Magnetic moments of Eu2Ni2Tl (P4/mbm)

The starting structure is that of Er2Ni2Sn (P4/mbm), with Er replaced by Eu, and Sn replaced by Tl.

VASP relaxed the atoms and the lattice in PBE+U, with PBE PAW potentials (Ni_pv, Eu, Tl_d), a 520 eV cutoff, Gaussian smearing of 0.1 eV, U = 6 eV on Eu f and 4×4×7 k-points along the computed cell's own vectors. The spins are collinear and spin–orbit coupling is left out, so no moment has an orbital part. An atom's moment is the part within a sphere round it, so the atoms' moments needn't add up to the cell's. In a test, a search of spin orders like the one below ended with antiparallel spins for three in four known antiferromagnets, and with parallel ones for seven in eight ferromagnets.

Computing times, on virtual CPUs of a shared Intel Xeon server
Method | k-points | Work | Runs | Total CPU time
PBE+U (VASP) | 4×4×7 | 1 cell of 10 atoms, relaxed | 6 | 35 h
A total includes any relaxation, mostly from another method's geometry, and further runs for band edges, spin states, other properties or references, whose cells and meshes can differ.

The PBE+U formation energy is against the pure elements, each relaxed by the same method, and has no fitted corrections. In a test on known compounds, such values lay typically 0.05 eV per atom from measured enthalpies, and over 0.18 in one case of ten. It doesn't show whether the crystal is stable against other compounds.

The crystal is tetragonal (P4/mbm). Its 10-atom cell in fractional coordinates:
a, b, c = 7.412, 7.412, 4.23 Å; α, β, γ = 90°, 90°, 90°
Ni 0.8867 0.3867 0
Ni 0.1133 0.6133 0
Ni 0.3867 0.1133 0
Ni 0.6133 0.8867 0
Eu 0.6772 0.1772 0.5
Eu 0.3228 0.8228 0.5
Eu 0.1772 0.3228 0.5
Eu 0.8228 0.6772 0.5
Tl 0.5 0.5 0
Tl 0 0 0

Spin moments in μB, in the same order of atoms:
PBE+U: −0.18 −0.18 −0.18 −0.18 6.74 6.74 6.74 6.74 0.00 0.00

Net spin moment of the 10-atom cell: PBE+U gives 28.06 μB
Formation energy: PBE+U gives −0.128 eV/atom
Volume: PBE+U gives 23.24 Å³ per atom

In PBE+U the state given has antiparallel spins that don't cancel, and no gap or one of under 0.1 eV. Its spins started with sizes of 1.5 μB on Ni and 7 μB on Eu. The crystal was first relaxed from a start with the spin of Eu opposed to those of the 3d metals, and two other patterns of signs were then tried at that geometry. The first state is the one given. The nearest other had antiparallel spins that cancel, and lay 11 meV per atom of Eu above it. An order that wasn't tried may lie lower. The relaxation kept the symmetry of the atoms and their starting spins. Any distortions of under 0.02 Å were then averaged out.